Na2SrCdSb2 (P-4m2)

This crystal was built from Rb2SrCdAs2 (P-4m2) by replacing As by Sb, then replacing Rb by Na.

Method
The geometry is from HSE06 (our DFT code, 420 eV cutoff) under symmetry constraints. Values from r2SCAN (our DFT code) follow a separate relaxation.

Computing times, on virtual CPUs of a shared AMD EPYC server
Method | k-points | One run
HSE06 (our DFT code) | 5×5×3 | 74 s on 2 CPUs
HSE06 (VASP) | 3×3×2 | not given
r2SCAN (our DFT code) | 5×5×3 | 40 s on 1 CPU
DD-PBE0 (our DFT code) | 3×3×2 | 47 s on 1 CPU
One run is the wall time to compute the 6-atom cell from scratch, at fixed geometry with those k-points, plus any analysis of its bands, orbitals and charges, which differs between methods. One run of DD-PBE0 (our DFT code) leaves out the run for its permittivity. Semilocal runs correct the energies, forces and stresses of HSE06 (VASP) for a coarse k-mesh, and a single run's time leaves them out.

A machine-learned potential finds that this structure, once disturbed, distorts and gains at least 8 meV per atom. Spin-orbit coupling is left out of the properties listed below, though the crystal holds Sb.

Properties
Property | Method and value
Band gap (eV) | HSE06 gives 0.92, r2SCAN gives 0.74
Formation energy (eV/atom) | HSE06 gives −0.570, r2SCAN gives −0.619
Volume per atom (Å³) | HSE06 gives 32.74, r2SCAN gives 32.60

In HSE06 the gap is nearly direct; the valence edge is mainly Sb p; the conduction edge is mainly Sb s and Cd s. AK13 in the program VASP disagrees on the band gap, giving 1.64 eV. All-electron LDA (VWN) in the program FLEUR disagrees on the band gap, giving 0.20 eV. MS2 in the program VASP has no result, as its relaxation didn't settle in 14 steps.

Experiment
A sample of this composition has been made, with a cell that fits Pmc21 (Saparov et al., 2022).

Stability
At 0 K, PBEsol in our DFT code finds no imaginary vibration at the zone centre, though the machine-learned potential PET-OMAD-S finds a vibration that is very soft or unstable.

Structure
data_Na2SrCdSb2
_symmetry_space_group_name_H-M 'P-4m2'
_symmetry_Int_Tables_number 115
_cell_length_a 4.963
_cell_length_b 4.963
_cell_length_c 7.975
_cell_angle_alpha 90
_cell_angle_beta 90
_cell_angle_gamma 90
loop_
_atom_site_label
_atom_site_fract_x
_atom_site_fract_y
_atom_site_fract_z
Sb1 0.5 0 0.2384
Na1 0 0.5 0.368
Sr1 0 0 0
Cd1 0.5 0.5 0